Crystal record: CuNi2O3 (C2/m)

The starting structure is that of NiO (Fm-3m), with 1/3 of the Ni replaced by Cu in one ordered arrangement.

How was it computed?
We optimised the atoms and lattice with plane-wave PBEsol in VASP, keeping the symmetry. For comparison we relaxed it with the machine-learned potential SevenNet-l3i5.

Computing times, on virtual CPUs of a shared server
Method | k-points | One run
PBEsol (VASP) | 8×7×8 | 3.1 min on 12 CPUs
SevenNet-l3i5 | n/a | 1.5 s on 1 CPU
One run is the wall time to compute the 12-atom cell from scratch, at fixed geometry with those k-points, plus any analysis of its bands, orbitals and charges, which differs between methods.

A machine-learned potential finds that this structure, once disturbed, distorts and gains at least 8 meV per atom. The density of states is a broadened average over interpolated bands, and can be 20% or more from the value at the Fermi level itself. PBEsol often misses the gap of magnetic compounds like this one. Bulk CuNi2O3 was computed with one antiparallel order, which can lower its symmetry. At its relaxed geometry under PBEsol, the parallel order ends about 95 meV per magnetic atom higher, and no other order was tried. The k-mesh alone can make changes of about 3% in the density of states, so its trend here is hardly resolved.

Where are the atoms?
The crystal is monoclinic (C2/m). Its primitive cell in extended XYZ format, in Å:
12
Lattice="1.8017 0 4.7714 -5.0958 0 0 -0.9008 -4.3929 -2.3857" pbc="T T T"
O -3.378 -1.551 1.254
O -0.817 -2.842 1.132
O -2.357 0 3.669
O 0.084 -1.551 3.518
O -4.279 -2.842 -1.132
O -0.937 0 1.102
Ni 0 -1.442 0
Ni 0.901 -2.951 2.386
Ni -1.647 -1.464 2.386
Ni -2.548 -2.929 0
Cu 0.901 0 2.386
Cu -2.548 0 0

What does the calculation predict?
Property | PBEsol | SevenNet-l3i5
Formation energy (eV/atom) | −0.622 | n/a
Spin moment per atom (μB) | 0.06 | n/a
Volume per atom (Å³) | 8.90 | 9.47
Density of states within 0.4 eV of E_F (states/eV per atom) | 0.46 | n/a

It has no band gap in PBEsol, and the states at the Fermi level are mainly Ni d, Cu d and O p.

What is known of its stability?
At 0 K, SevenNet-l3i5 finds it unstable against strain.